Trigonal V3Mo3Sn2 from first principles

V3Mo3Sn2 was modelled from Mo3Sn (Pm-3n) by making a 2 + 2 superlattice of Mo and V (111) planes.

We optimised the atoms and lattice with plane-wave r2SCAN in our DFT code, keeping the symmetry. We then ran the hybrid HSE06 (our DFT code) on the result. For comparison we relaxed it with PBEsol (our DFT code) and the machine-learned potential PET-MAD-S 1.6.

Computing times, on virtual CPUs of a shared AMD EPYC server
Method | k-points | One run
r2SCAN (our DFT code) | 7×7×7 | 94 s on 2 CPUs
r2SCAN (VASP) | 7×7×7 | not given
PBEsol (our DFT code) | 7×7×7 | 1.9 min on 1 CPU
HLE17 (VASP) | 7×7×7 | not given
HSE06 (our DFT code) | 7×7×7 | 85 s on 16 CPUs
HSEsol (our DFT code) | 7×7×7 | 86 s on 16 CPUs
PET-MAD-S 1.6 | n/a | under 1 s on 1 CPU
One run is the wall time to compute the 16-atom cell from scratch, at fixed geometry with those k-points, plus any analysis of its bands, orbitals and charges, which differs between methods.

HSE06 tends to make a metal's bands too wide and its moments too large, so a GGA is often nearer to measurement. The density of states is a broadened average over interpolated bands, and can be 20% or more from the value at the Fermi level itself.

{"space_group": "R-3 (No. 148, hexagonal axes)", "abc_angstrom": [7.092, 7.092, 17.321], "angles": [90, 90, 120], "sites": [["V", "18f", 0.2513, 0.0009, 0.1249], ["Mo", "18f", 0.3305, 0.415, 0.0424], ["Sn", "3a", 0, 0, 0], ["Sn", "3b", 0, 0, 0.5], ["Sn", "6c", 0, 0, 0.2456]]}

Property | r2SCAN | HSE06 | PBEsol | PET-MAD-S 1.6
Formation energy (eV/atom) | −0.090 | n/a | −0.114 | −0.067
Volume per atom (Å³) | 15.72 | n/a | 15.42 | 15.75
Bulk modulus (GPa) | n/a | n/a | 209 | 178
Density of states within 0.4 eV of E_F (states/eV per atom) | 0.55 | 0.40 | 0.59 | n/a
Shear modulus (GPa) | n/a | n/a | 99 | 91
Debye temperature from elasticity (K) | n/a | n/a | 439 | 423

It has no band gap in r2SCAN, and the states at the Fermi level are mainly V d and Mo d. It has none in HSE06 or HSEsol either. HLE17 in the program VASP disagrees on the density of states within 0.4 eV of E_F, giving 0.75 states/eV per atom.

At 0 K, PBEsol finds no imaginary vibration at the zone centre.